Relaxed structures: Mg6O5S

A uniaxial stress strained Mg6O5S along [010]. Positive strain is tensile. Indices refer to the conventional cell of the ordered crystal (P2/m). On the cubic axes of the simpler crystal in which O and S aren't told apart, [010] is of the type <110>. The atoms and the rest of the lattice relaxed, so that the only stress is the imposed one.

Mg6O5S (P2/m), -0.75% uniaxial strain along [010], relaxed in PBEsol (VASP):
{"group": "P2/m", "cell": {"a": 5.433, "b": 3.081, "c": 7.623, "beta": 90.29}, "sites": [["Mg", "1a", 0, 0, 0], ["Mg", "1e", 0.5, 0.5, 0], ["Mg", "2m", 0.3097, 0, 0.3085], ["Mg", "2n", 0.1479, 0.5, 0.6755], ["O", "1c", 0, 0, 0.5], ["O", "2m", 0.3271, 0, 0.8478], ["O", "2n", 0.1589, 0.5, 0.161], ["S", "1h", 0.5, 0.5, 0.5]]}

Mg6O5S (P2/m), -1.5% uniaxial strain along [010], relaxed in PBEsol (VASP):
{"group": "P2/m", "cell": {"a": 5.448, "b": 3.057, "c": 7.629, "beta": 90.44}, "sites": [["Mg", "1a", 0, 0, 0], ["Mg", "1e", 0.5, 0.5, 0], ["Mg", "2m", 0.3073, 0, 0.309], ["Mg", "2n", 0.1496, 0.5, 0.6758], ["O", "1c", 0, 0, 0.5], ["O", "2m", 0.3269, 0, 0.8479], ["O", "2n", 0.1578, 0.5, 0.1611], ["S", "1h", 0.5, 0.5, 0.5]]}

Mg6O5S (P2/m), -2.25% uniaxial strain along [010], relaxed in PBEsol (VASP):
{"group": "P2/m", "cell": {"a": 5.468, "b": 3.034, "c": 7.633, "beta": 90.64}, "sites": [["Mg", "1a", 0, 0, 0], ["Mg", "1e", 0.5, 0.5, 0], ["Mg", "2m", 0.3037, 0, 0.31], ["Mg", "2n", 0.1518, 0.5, 0.6765], ["O", "1c", 0, 0, 0.5], ["O", "2m", 0.3264, 0, 0.8481], ["O", "2n", 0.1564, 0.5, 0.1615], ["S", "1h", 0.5, 0.5, 0.5]]}

Mg6O5S (P2/m), -2.25% uniaxial strain along [010], other dimensions held, relaxed in PBEsol (VASP):
{"group": "P2/m", "cell": {"a": 5.418, "b": 3.034, "c": 7.618, "beta": 90.14}, "sites": [["Mg", "1a", 0, 0, 0], ["Mg", "1e", 0.5, 0.5, 0], ["Mg", "2m", 0.3094, 0, 0.3081], ["Mg", "2n", 0.1487, 0.5, 0.6754], ["O", "1c", 0, 0, 0.5], ["O", "2m", 0.3277, 0, 0.8474], ["O", "2n", 0.1585, 0.5, 0.1605], ["S", "1h", 0.5, 0.5, 0.5]]}
